Relaxed structures: La2NiTiO6

Films of La2NiTiO6 with (010) faces were cut to different thicknesses. Each has the bulk's composition, and bare surfaces. The in-plane lattice was held at the bulk's, and all atoms relaxed.

La2NiTiO6 (P21/c), spin-polarized, relaxed in PBEsol:
{"group": "P2_1/c", "cell": {"a": 5.498, "b": 5.537, "c": 9.521, "beta": 125.27}, "sites": [["La", "4e", 0.2561, 0.0376, 0.749], ["Ni", "2a", 0, 0, 0], ["O", "4e", 0.1794, 0.0164, 0.2555], ["O", "4e", 0.2586, 0.7075, 0.0396], ["O", "4e", 0.3348, 0.2181, 0.0413], ["Ti", "2d", 0.5, 0, 0.5]]}

La2NiTiO6 (P21/c), spin-polarized, relaxed in r2SCAN:
{"group": "P2_1/c", "cell": {"a": 5.544, "b": 5.57, "c": 9.598, "beta": 125.25}, "sites": [["La", "4e", 0.2557, 0.0343, 0.7491], ["Ni", "2a", 0, 0, 0], ["O", "4e", 0.1808, 0.016, 0.2566], ["O", "4e", 0.261, 0.7081, 0.0394], ["O", "4e", 0.3339, 0.2202, 0.041], ["Ti", "2d", 0.5, 0, 0.5]]}

La2NiTiO6 (P21/c), spin-polarized, relaxed in r2SCAN+rVV10:
{"group": "P2_1/c", "cell": {"a": 5.533, "b": 5.541, "c": 9.571, "beta": 125.28}, "sites": [["La", "4e", 0.2551, 0.0319, 0.7491], ["Ni", "2a", 0, 0, 0], ["O", "4e", 0.1815, 0.0142, 0.2562], ["O", "4e", 0.2614, 0.7099, 0.0389], ["O", "4e", 0.3315, 0.2208, 0.0402], ["Ti", "2d", 0.5, 0, 0.5]]}

The (010) surface of La2NiTiO6 (P21/c), 5.5 Å film, spin-polarized, relaxed in HSE06:
20
Lattice="7.8293 -0.0015 0 -0.0017 5.5272 0 0 0 18.183" pbc="T T F"
O 3.803 4.005 6.7
O 0.15 3.736 6.778
La 5.91 2.981 7.29
O 2 0.373 7.717
La 1.961 2.788 7.782
Ni 0.061 5.344 7.923
Ti 3.8 5.386 7.902
O 5.823 5.166 7.971
O 4.209 1.683 8.431
O 7.504 1.694 8.738
O 3.589 4.458 9.445
O 0.294 4.447 9.752
O 1.909 2.403 10.213
Ni 3.976 2.58 10.26
Ti 7.715 2.622 10.281
La 5.876 0.023 10.401
O 5.914 3.136 10.466
La 1.996 0.218 10.893
O 4.065 0.972 11.405
O 7.719 1.24 11.483

The (010) surface of La2NiTiO6 (P21/c), 5.5 Å film, spin-polarized, relaxed in PBEsol:
20
Lattice="7.7738 0 0 -0.0006 5.4982 0 0 0 18.183" pbc="T T F"
O 3.775 3.933 6.711
O 0.148 3.735 6.785
La 5.88 2.952 7.377
O 1.968 0.359 7.766
La 1.94 2.796 7.826
O 5.787 5.2 7.916
Ni 0.048 5.317 7.908
Ti 3.782 5.351 7.881
O 4.166 1.68 8.503
O 7.483 1.667 8.75
O 3.596 4.416 9.434
O 0.279 4.429 9.68
O 1.901 2.45 10.267
Ni 3.935 2.568 10.275
Ti 7.67 2.602 10.302
La 5.827 0.047 10.357
O 5.855 3.108 10.417
La 1.993 0.203 10.806
O 4.036 0.986 11.398
O 7.662 1.184 11.472

The (010) surface of La2NiTiO6 (P21/c), 5.5 Å film, spin-polarized, relaxed in r2SCAN:
20
Lattice="7.8387 -0.0018 0 -0.0019 5.5438 0 0 0 18.183" pbc="T T F"
O 3.806 3.998 6.695
O 0.147 3.76 6.781
La 5.92 2.98 7.326
O 1.993 0.358 7.748
La 1.957 2.809 7.792
O 5.835 5.214 7.938
Ni 0.052 5.366 7.915
Ti 3.81 5.399 7.891
O 4.204 1.687 8.468
O 7.538 1.685 8.742
O 3.617 4.458 9.441
O 0.284 4.46 9.715
O 1.917 2.443 10.245
Ni 3.973 2.593 10.268
Ti 7.73 2.626 10.292
La 5.877 0.036 10.391
O 5.912 3.129 10.435
La 2.002 0.208 10.857
O 4.067 0.987 11.402
O 7.726 1.225 11.488

The (010) surface of La2NiTiO6 (P21/c), 5.5 Å film, spin-polarized, relaxed in r2SCAN+rVV10:
20
Lattice="7.8136 -0.0021 0 -0.0021 5.5325 0 0 0 18.183" pbc="T T F"
O 3.791 3.974 6.7
O 0.144 3.746 6.779
La 5.902 2.963 7.346
O 1.987 0.361 7.748
La 1.948 2.813 7.809
O 5.816 5.222 7.911
Ni 0.05 5.361 7.899
Ti 3.801 5.389 7.88
O 4.19 1.678 8.499
O 7.52 1.678 8.753
O 3.612 4.445 9.43
O 0.282 4.446 9.684
O 1.91 2.457 10.272
Ni 3.958 2.594 10.284
Ti 7.709 2.621 10.303
La 5.856 0.046 10.374
O 5.892 3.126 10.435
La 1.996 0.198 10.837
O 4.052 0.979 11.404
O 7.699 1.207 11.483

The (010) surface of La2NiTiO6 (P21/c), 8.3 Å film, spin-polarized, relaxed in HSE06:
30
Lattice="7.8293 -0.0015 0 -0.0017 5.5272 0 0 0 20.9514" pbc="T T F"
O 0.142 3.597 6.717
O 3.809 3.825 6.762
O 2.043 0.364 7.501
La 5.956 2.87 7.452
O 5.832 5.23 7.745
Ni 0.091 5.332 7.693
La 1.924 2.724 7.835
Ti 3.802 5.337 7.791
O 4.216 1.556 8.677
O 7.569 1.627 8.86
O 0.306 4.339 9.404
O 3.591 4.444 9.362
La 5.925 0.081 10.146
O 1.9 2.352 10.45
Ti -0.001 2.764 10.476
Ni 3.914 2.763 10.476
O 5.927 3.173 10.501
La 1.902 5.444 10.805
O 7.522 1.187 11.548
O 4.237 1.082 11.589
O 0.258 3.898 12.092
O 3.612 3.97 12.274
La 5.904 2.802 13.116
Ti 4.026 0.189 13.16
O 1.996 0.295 13.206
Ni 7.737 0.194 13.259
La 1.872 2.655 13.499
O 5.785 5.162 13.451
O 4.018 1.701 14.189
O 7.686 1.929 14.234

The (010) surface of La2NiTiO6 (P21/c), 8.3 Å film, spin-polarized, relaxed in PBEsol:
30
Lattice="7.7738 0 0 -0.0006 5.4982 0 0 0 20.9514" pbc="T T F"
O 0.141 3.59 6.753
O 3.801 3.757 6.787
O 2.008 0.331 7.524
La 5.922 2.844 7.54
Ni 0.084 5.299 7.72
O 5.8 5.236 7.764
Ti 3.782 5.296 7.795
La 1.919 2.701 7.867
O 4.157 1.544 8.731
O 7.556 1.59 8.882
O 0.309 4.316 9.388
O 3.575 4.396 9.377
La 5.871 0.072 10.168
O 5.867 3.137 10.437
O 1.906 2.361 10.514
Ti 0 2.749 10.476
Ni 3.887 2.749 10.476
La 1.902 5.427 10.783
O 4.198 1.102 11.574
O 7.464 1.182 11.563
O 0.217 3.908 12.07
O 3.616 3.955 12.22
La 5.854 2.797 13.084
Ti 3.992 0.202 13.157
Ni 7.69 0.199 13.231
O 1.973 0.262 13.187
La 1.852 2.654 13.411
O 5.765 5.168 13.428
O 3.972 1.741 14.164
O 7.633 1.908 14.198

The (010) surface of La2NiTiO6 (P21/c), 8.3 Å film, spin-polarized, relaxed in r2SCAN:
30
Lattice="7.8387 -0.0018 0 -0.0019 5.5438 0 0 0 20.9514" pbc="T T F"
O 0.134 3.617 6.727
O 3.827 3.819 6.76
O 2.034 0.338 7.515
La 5.965 2.87 7.501
Ni 0.082 5.351 7.701
La 1.929 2.731 7.828
Ti 3.812 5.348 7.788
O 5.844 5.273 7.754
O 4.19 1.558 8.705
O 7.616 1.608 8.869
O 0.305 4.346 9.387
O 3.607 4.44 9.365
La 5.927 0.067 10.176
O 1.913 2.384 10.498
Ti -0.001 2.772 10.476
Ni 3.918 2.771 10.476
O 5.924 3.158 10.453
La 1.91 5.475 10.776
O 4.229 1.102 11.586
O 7.532 1.196 11.565
O 0.22 3.934 12.082
O 3.647 3.984 12.246
La 5.908 2.811 13.123
Ti 4.025 0.194 13.163
O 1.992 0.269 13.197
Ni 7.755 0.191 13.251
O 5.803 5.204 13.436
La 1.872 2.673 13.45
O 4.01 1.723 14.191
O 7.703 1.925 14.224

The (010) surface of La2NiTiO6 (P21/c), 8.3 Å film, spin-polarized, relaxed in r2SCAN+rVV10:
30
Lattice="7.8136 -0.0021 0 -0.0021 5.5325 0 0 0 20.9514" pbc="T T F"
O 0.124 3.6 6.737
O 3.824 3.799 6.771
O 2.027 0.33 7.512
La 5.946 2.856 7.545
Ni 0.08 5.34 7.701
La 1.924 2.727 7.835
Ti 3.804 5.336 7.788
O 5.826 5.282 7.764
O 4.155 1.549 8.73
O 7.616 1.587 8.885
O 0.31 4.329 9.378
O 3.595 4.424 9.364
La 5.905 0.059 10.192
O 5.903 3.141 10.418
O 1.909 2.389 10.533
Ti -0.001 2.766 10.476
Ni 3.906 2.765 10.476
La 1.906 5.472 10.759
O 4.217 1.106 11.588
O 7.502 1.202 11.573
O 0.195 3.943 12.067
O 3.656 3.982 12.222
La 5.887 2.804 13.117
O 1.985 0.248 13.187
Ti 4.007 0.195 13.163
Ni 7.732 0.191 13.251
La 1.866 2.675 13.407
O 5.785 5.201 13.439
O 3.988 1.731 14.181
O 7.687 1.931 14.214

The (010) surface of La2NiTiO6 (P21/c), 11.1 Å film, spin-polarized, relaxed in HSE06:
40
Lattice="7.8293 -0.0015 0 -0.0017 5.5272 0 0 0 23.7197" pbc="T T F"
O 0.122 3.644 6.71
O 3.81 3.865 6.734
O 2.035 0.403 7.479
La 5.943 2.915 7.46
Ni 0.075 5.373 7.704
La 1.919 2.769 7.781
O 5.82 5.263 7.763
Ti 3.797 5.373 7.775
O 4.205 1.588 8.666
O 7.555 1.653 8.856
O 3.567 4.472 9.331
O 0.306 4.381 9.413
La 5.89 0.121 10.186
O 1.895 2.364 10.346
Ti 0.033 2.776 10.439
Ni 3.895 2.754 10.41
O 5.921 3.196 10.477
La 1.918 0.005 10.788
O 4.22 1.117 11.644
O 7.521 1.228 11.586
O 0.304 3.881 12.076
O 3.605 3.992 12.133
La 5.832 2.768 12.932
O 2.007 0.433 13.243
Ti 3.949 0.011 13.28
Ni 7.809 5.517 13.31
O 5.809 5.126 13.374
La 1.975 2.885 13.534
O 4.221 1.617 14.307
O 7.482 1.708 14.388
O 3.64 4.417 14.864
O 0.29 4.352 15.054
La 5.834 0.004 15.939
Ti 7.712 2.609 15.945
O 1.906 2.5 15.957
Ni 3.99 2.608 16.015
O 5.948 3.166 16.241
La 2.03 0.153 16.259
O 4.038 0.879 17.01
O 7.726 1.101 16.986

The (010) surface of La2NiTiO6 (P21/c), 11.1 Å film, spin-polarized, relaxed in PBEsol:
40
Lattice="7.7738 0 0 -0.0006 5.4982 0 0 0 23.7197" pbc="T T F"
O 0.125 3.646 6.755
O 3.795 3.805 6.774
O 1.997 0.376 7.534
La 5.91 2.894 7.543
Ni 0.066 5.345 7.744
La 1.909 2.752 7.835
Ti 3.777 5.338 7.795
O 5.788 5.267 7.786
O 4.162 1.581 8.729
O 7.525 1.629 8.887
O 0.289 4.372 9.418
O 3.559 4.434 9.366
La 5.841 0.121 10.209
O 1.902 2.376 10.388
Ni 3.87 2.744 10.428
Ti 0.03 2.76 10.465
O 5.864 3.168 10.466
La 1.904 0.016 10.776
O 4.172 1.136 11.641
O 7.473 1.22 11.612
O 0.285 3.885 12.079
O 3.586 3.969 12.108
La 5.79 2.766 12.943
Ti 3.917 0.011 13.255
O 1.977 0.419 13.254
O 5.788 5.125 13.332
Ni 7.756 5.493 13.292
La 1.954 2.87 13.51
O 4.177 1.623 14.302
O 7.447 1.685 14.353
O 3.638 4.378 14.833
O 0.275 4.33 14.991
La 5.797 0.003 15.885
O 1.902 2.518 15.933
Ti 7.664 2.589 15.925
Ni 3.953 2.596 15.976
La 2.023 0.145 16.177
O 5.884 3.125 16.186
O 7.682 1.056 16.946
O 4.012 0.897 16.964

The (010) surface of La2NiTiO6 (P21/c), 11.1 Å film, spin-polarized, relaxed in r2SCAN:
40
Lattice="7.8387 -0.0018 0 -0.0019 5.5438 0 0 0 23.7197" pbc="T T F"
O 0.118 3.668 6.723
O 3.823 3.864 6.735
O 2.024 0.381 7.513
La 5.953 2.917 7.499
Ni 0.065 5.393 7.717
La 1.922 2.779 7.786
O 5.833 5.301 7.771
Ti 3.809 5.387 7.777
O 4.19 1.593 8.693
O 7.59 1.641 8.868
O 3.591 4.472 9.341
O 0.293 4.393 9.404
La 5.893 0.113 10.216
O 1.909 2.397 10.381
Ni 3.901 2.766 10.417
Ti 0.03 2.784 10.452
O 5.92 3.185 10.465
La 1.92 0.017 10.759
O 4.204 1.138 11.643
O 7.542 1.233 11.607
O 0.283 3.911 12.077
O 3.622 4.005 12.113
La 5.838 2.788 12.96
Ti 3.951 0.011 13.268
O 2.001 0.414 13.254
O 5.827 5.168 13.339
Ni 7.82 5.537 13.303
La 1.972 2.886 13.503
O 4.214 1.621 14.316
O 7.511 1.7 14.379
O 3.67 4.413 14.851
O 0.27 4.366 15.027
La 5.842 0.006 15.933
O 1.915 2.53 15.948
Ti 7.729 2.614 15.943
Ni 3.985 2.621 16.003
La 2.035 0.146 16.22
O 5.942 3.152 16.207
O 4.039 0.895 16.997
O 7.743 1.091 16.985

The (010) surface of La2NiTiO6 (P21/c), 11.1 Å film, spin-polarized, relaxed in r2SCAN+rVV10:
40
Lattice="7.8136 -0.0021 0 -0.0021 5.5325 0 0 0 23.7197" pbc="T T F"
O 0.114 3.655 6.739
O 3.815 3.848 6.752
O 2.015 0.374 7.533
La 5.935 2.905 7.537
Ni 0.061 5.384 7.726
La 1.917 2.775 7.806
O 5.815 5.306 7.783
Ti 3.802 5.376 7.785
O 4.167 1.587 8.718
O 7.577 1.627 8.889
O 3.587 4.46 9.349
O 0.287 4.382 9.406
La 5.871 0.109 10.237
O 1.905 2.403 10.403
Ni 3.889 2.763 10.425
Ti 0.028 2.779 10.462
O 5.899 3.173 10.464
La 1.913 0.022 10.748
O 4.183 1.145 11.646
O 7.521 1.235 11.619
O 0.275 3.912 12.074
O 3.613 4.002 12.101
La 5.819 2.787 12.972
Ti 3.936 0.012 13.257
O 1.993 0.408 13.255
O 5.811 5.168 13.316
Ni 7.795 5.528 13.295
La 1.964 2.877 13.482
O 4.195 1.614 14.313
O 7.495 1.693 14.37
O 3.669 4.394 14.831
O 0.259 4.354 15.002
La 5.825 0.008 15.914
O 1.91 2.54 15.937
Ti 7.71 2.609 15.935
Ni 3.969 2.616 15.994
La 2.029 0.14 16.183
O 5.92 3.139 16.187
O 4.021 0.887 16.981
O 7.723 1.081 16.968
